Relaxed structures: In3AlO6

In In3AlO6, one In atom in 12 (site 2 of 3) was replaced by Ge, Mo or Pb. All runs used one cell of 40 atoms, in which the atoms and the lattice relaxed.

Ge substituting for In (site 2 of 3) in In3AlO6 (R3), 1 in 12, relaxed in PBE (VASP):
{"group": "R3", "cell": {"a": 10.716, "c": 14.363}, "sites": [["Al", "3a", 0, 0, 0.6526], ["Al", "9b", 0.1683, 0.3377, 0.9854], ["Ge", "3a", 0, 0, 0.3455], ["In", "3a", 0, 0, 0.1346], ["In", "3a", 0, 0, 0.8648], ["In", "9b", 0.0012, 0.5023, 0.8673], ["In", "9b", 0.0018, 0.5027, 0.3574], ["In", "9b", 0.006, 0.5017, 0.142], ["O", "9b", 0.001, 0.3151, 0.9186], ["O", "9b", 0.0041, 0.8124, 0.9195], ["O", "9b", 0.0193, 0.8544, 0.5862], ["O", "9b", 0.0309, 0.1991, 0.0783], ["O", "9b", 0.0321, 0.6927, 0.0785], ["O", "9b", 0.1458, 0.0089, 0.7439], ["O", "9b", 0.1564, 0.1377, 0.2547], ["O", "9b", 0.1705, 0.0174, 0.4023]]}

Mo substituting for In (site 2 of 3) in In3AlO6 (R3), 1 in 12, spin-polarized, relaxed in PBE (VASP):
{"group": "R3", "cell": {"a": 10.768, "c": 14.275}, "sites": [["Al", "3a", 0, 0, 0.6512], ["Al", "9b", 0.1667, 0.8326, 0.9853], ["In", "3a", 0, 0, 0.1398], ["In", "3a", 0, 0, 0.8644], ["In", "9b", 0.0008, 0.5005, 0.3576], ["In", "9b", 0.0024, 0.5011, 0.1417], ["In", "9b", 0.1674, 0.3357, 0.1983], ["Mo", "3a", 0, 0, 0.3475], ["O", "9b", 0.0019, 0.8136, 0.9188], ["O", "9b", 0.002, 0.314, 0.9184], ["O", "9b", 0.0208, 0.855, 0.5854], ["O", "9b", 0.0293, 0.1922, 0.0778], ["O", "9b", 0.0295, 0.6917, 0.0777], ["O", "9b", 0.1442, 0.0073, 0.7432], ["O", "9b", 0.1651, 0.1472, 0.2543], ["O", "9b", 0.1678, 0.479, 0.0738]]}

Pb substituting for In (site 2 of 3) in In3AlO6 (R3), 1 in 12, spin-polarized, relaxed in PBE (VASP):
{"group": "R3", "cell": {"a": 10.853, "c": 14.247}, "sites": [["Al", "3a", 0, 0, 0.6501], ["Al", "9b", 0.0045, 0.5019, 0.6503], ["In", "3a", 0, 0, 0.145], ["In", "3a", 0, 0, 0.8641], ["In", "9b", 0.0019, 0.4999, 0.8651], ["In", "9b", 0.1664, 0.3337, 0.6922], ["In", "9b", 0.167, 0.8297, 0.4766], ["O", "9b", 0.0004, 0.3115, 0.9177], ["O", "9b", 0.0006, 0.8146, 0.9177], ["O", "9b", 0.0187, 0.8538, 0.5831], ["O", "9b", 0.0283, 0.1861, 0.0757], ["O", "9b", 0.0299, 0.6903, 0.0756], ["O", "9b", 0.1418, 0.0049, 0.7421], ["O", "9b", 0.1464, 0.456, 0.077], ["O", "9b", 0.1719, 0.1485, 0.2505], ["Pb", "3a", 0, 0, 0.3694]]}
